Relaxed structures: Pb3S2Se

Biaxial strain was applied to Pb3S2Se in the (0001) plane. Positive strain is tensile. Indices refer to the conventional cell of the ordered crystal (P-3m1). On the cubic axes of the simpler crystal in which S and Se aren't told apart, (0001) is of the type {111}. The atoms and the rest of the lattice relaxed, so that the only stress is the imposed one.

Pb3S2Se (P-3m1), -1% biaxial strain in the (0001) plane, relaxed in PBEsol (VASP):
{"group": "P-3m1", "cell": {"a": 4.176, "c": 20.915}, "sites": [["Pb", "1a", 0, 0, 0], ["Pb", "1b", 0, 0, 0.5], ["Pb", "2d", "1/3", "2/3", 0.175], ["Pb", "2d", "1/3", "2/3", 0.6627], ["S", "2c", 0, 0, 0.256], ["S", "2d", "1/3", "2/3", 0.4186], ["Se", "2d", "1/3", "2/3", 0.9126]]}

Pb3S2Se (P-3m1), -2% biaxial strain in the (0001) plane, relaxed in PBEsol (VASP):
{"group": "P-3m1", "cell": {"a": 4.134, "c": 21.138}, "sites": [["Pb", "1a", 0, 0, 0], ["Pb", "1b", 0, 0, 0.5], ["Pb", "2d", "1/3", "2/3", 0.1749], ["Pb", "2d", "1/3", "2/3", 0.6627], ["S", "2c", 0, 0, 0.2559], ["S", "2d", "1/3", "2/3", 0.4186], ["Se", "2d", "1/3", "2/3", 0.9126]]}

Pb3S2Se (P-3m1), -3% biaxial strain in the (0001) plane, relaxed in PBEsol (VASP):
{"group": "P-3m1", "cell": {"a": 4.092, "c": 21.36}, "sites": [["Pb", "1a", 0, 0, 0], ["Pb", "1b", 0, 0, 0.5], ["Pb", "2d", "1/3", "2/3", 0.1748], ["Pb", "2d", "1/3", "2/3", 0.6627], ["S", "2c", 0, 0, 0.2559], ["S", "2d", "1/3", "2/3", 0.4186], ["Se", "2d", "1/3", "2/3", 0.9127]]}

Pb3S2Se (P-3m1), -3% biaxial strain in the (0001) plane, other dimensions held, relaxed in PBEsol (VASP):
{"group": "P-3m1", "cell": {"a": 4.092, "c": 20.694}, "sites": [["Pb", "1a", 0, 0, 0], ["Pb", "1b", 0, 0, 0.5], ["Pb", "2d", "1/3", "2/3", 0.1751], ["Pb", "2d", "1/3", "2/3", 0.6626], ["S", "2c", 0, 0, 0.2562], ["S", "2d", "1/3", "2/3", 0.4187], ["Se", "2d", "1/3", "2/3", 0.9125]]}
